Relaxed structures: HfO2

Films of HfO2 with (001) faces were cut to different thicknesses. Each has the bulk's composition, and bare surfaces. The in-plane lattice was held at the bulk's, and all atoms relaxed.

The (001) surface of HfO2 (P42/mnm), 4.8 Å film, relaxed in LDA (VASP):
9
Lattice="4.7766 0 0 0 4.7766 0 0 0 16.1803" pbc="T T F"
Hf 0 0 6.626
O 1.388 1.388 6.569
O 3.388 3.388 6.569
O 3.863 0.914 8.09
Hf 2.388 2.388 8.09
O 0.914 3.863 8.09
Hf 0 0 9.554
O 1.388 1.388 9.612
O 3.388 3.388 9.612

The (001) surface of HfO2 (P42/mnm), 6.4 Å film, relaxed in LDA (VASP):
12
Lattice="4.7766 0 0 0 4.7766 0 0 0 17.7704" pbc="T T F"
O 1.36 1.36 6.436
O 3.416 3.416 6.436
Hf 0 0 6.881
Hf 2.388 2.388 7.738
O 3.81 0.967 8.213
O 0.967 3.81 8.213
O 1.422 1.422 9.558
O 3.355 3.355 9.558
Hf 0 0 10.032
Hf 2.388 2.388 10.89
O 3.749 1.028 11.334
O 1.028 3.749 11.334

The (001) surface of HfO2 (P42/mnm), 8.0 Å film, relaxed in LDA (VASP):
15
Lattice="4.7766 0 0 0 4.7766 0 0 0 19.3605" pbc="T T F"
O 1.389 1.389 6.525
O 3.388 3.388 6.525
Hf 0 0 6.689
Hf 2.388 2.388 7.957
O 3.848 0.928 8.097
O 0.928 3.848 8.097
Hf 0 0 9.68
O 1.457 1.457 9.68
O 3.319 3.319 9.68
O 3.848 0.928 11.263
O 0.928 3.848 11.263
Hf 2.388 2.388 11.403
Hf 0 0 12.672
O 1.389 1.389 12.836
O 3.388 3.388 12.836
